Relaxed structures: MoGaOCl4

In MoGaOCl4, every Cl atom was replaced by Br or I. Each began in the structure of MoGaOCl4, and the atoms and the lattice relaxed within its symmetry.

MoGaOCl4 (C2), spin-polarized, relaxed in rVV10:
{"group": "C2", "cell": {"a": 11.911, "b": 4.005, "c": 7.099, "beta": 108.47}, "sites": [["Cl", "4c", 0.1416, 0.5249, 0.3311], ["Cl", "4c", 0.1494, 0.5297, 0.8124], ["Ga", "2a", 0, 0.9387, 0], ["Mo", "2b", 0, 0.434, 0.5], ["O", "2b", 0, 0.0046, 0.5]]}

MoGaOBr4 (C2), held on the lattice of MoGaOCl4, spin-polarized, relaxed in rVV10:
{"group": "C2", "cell": {"a": 11.909, "b": 4.005, "c": 7.099, "beta": 108.47}, "sites": [["Br", "4c", 0.1502, 0.5191, 0.3237], ["Br", "4c", 0.1561, 0.5256, 0.8294], ["Ga", "2a", 0, 0.9861, 0], ["Mo", "2b", 0, 0.4215, 0.5], ["O", "2b", 0, 0.9892, 0.5]]}
